Relaxed structures: Mg2GaBiO6

In Mg2GaBiO6, every Mg atom was replaced by Co, Cu or Zn. Each began in the structure of Mg2GaBiO6, and the atoms and the lattice relaxed within its symmetry.

Mg2GaBiO6 (R3), relaxed in AM05 (VASP):
{"group": "R3", "cell": {"a": 5.231, "c": 13.976}, "sites": [["Bi", "3a", 0, 0, 0], ["Ga", "3a", 0, 0, 0.4978], ["Mg", "3a", 0, 0, 0.2087], ["Mg", "3a", 0, 0, 0.7106], ["O", "9b", 0.0125, 0.6989, 0.1059], ["O", "9b", 0.0433, 0.3747, 0.2687]]}

Co2GaBiO6 (R3), spin-polarized, not the ground state, relaxed in PBEsol (our DFT code):
{"group": "R3", "cell": {"a": 5.153, "c": 13.665}, "sites": [["Bi", "3a", 0, 0, 0.9801], ["Co", "3a", 0, 0, 0.1979], ["Co", "3a", 0, 0, 0.7136], ["Ga", "3a", 0, 0, 0.5023], ["O", "9b", 0.0365, 0.6818, 0.7797], ["O", "9b", 0.0914, 0.3443, 0.2693]]}

Co2GaBiO6 (R3), spin-polarized, not the ground state, relaxed in HSE06 (our DFT code):
{"group": "R3", "cell": {"a": 5.145, "c": 13.97}, "sites": [["Bi", "3a", 0, 0, 0.9869], ["Co", "3a", 0, 0, 0.1956], ["Co", "3a", 0, 0, 0.7168], ["Ga", "3a", 0, 0, 0.5036], ["O", "9b", 0.0037, 0.7029, 0.1126], ["O", "9b", 0.0677, 0.3434, 0.2668]]}

Cu2GaBiO6 (R3), relaxed in PBEsol (our DFT code):
{"group": "R3", "cell": {"a": 5.204, "c": 13.803}, "sites": [["Bi", "3a", 0, 0, 0.9876], ["Cu", "3a", 0, 0, 0.2001], ["Cu", "3a", 0, 0, 0.7056], ["Ga", "3a", 0, 0, 0.4989], ["O", "9b", 0.0267, 0.6749, 0.7779], ["O", "9b", 0.0861, 0.3557, 0.2717]]}

Cu2GaBiO6 (R3), relaxed in HSE06 (our DFT code):
{"group": "R3", "cell": {"a": 5.187, "c": 13.85}, "sites": [["Bi", "3a", 0, 0, 0.0152], ["Cu", "3a", 0, 0, 0.2959], ["Cu", "3a", 0, 0, 0.8018], ["Ga", "3a", 0, 0, 0.4999], ["O", "9b", 0.0067, 0.6942, 0.8878], ["O", "9b", 0.0179, 0.4393, 0.061]]}

Zn2GaBiO6 (R3), relaxed in r2SCAN (our DFT code):
{"group": "R3", "cell": {"a": 5.242, "c": 13.905}, "sites": [["Bi", "3a", 0, 0, 0.0009], ["Ga", "3a", 0, 0, 0.5003], ["O", "9b", 0.0046, 0.2956, 0.5982], ["O", "9b", 0.0135, 0.6477, 0.7693], ["Zn", "3a", 0, 0, 0.217], ["Zn", "3a", 0, 0, 0.7203]]}

Zn2GaBiO6 (R3), relaxed in AM05 (VASP):
{"group": "R3", "cell": {"a": 5.258, "c": 13.94}, "sites": [["Bi", "3a", 0, 0, 0.0006], ["Ga", "3a", 0, 0, 0.4996], ["O", "9b", 0.0022, 0.293, 0.5986], ["O", "9b", 0.0148, 0.6495, 0.7699], ["Zn", "3a", 0, 0, 0.216], ["Zn", "3a", 0, 0, 0.7193]]}

Zn2GaBiO6 (R3), relaxed in HSE06 (our DFT code):
{"group": "R3", "cell": {"a": 5.233, "c": 13.898}, "sites": [["Bi", "3a", 0, 0, 0.0018], ["Ga", "3a", 0, 0, 0.5005], ["O", "9b", 0.0099, 0.3, 0.5984], ["O", "9b", 0.0142, 0.6457, 0.7685], ["Zn", "3a", 0, 0, 0.2177], ["Zn", "3a", 0, 0, 0.7202]]}
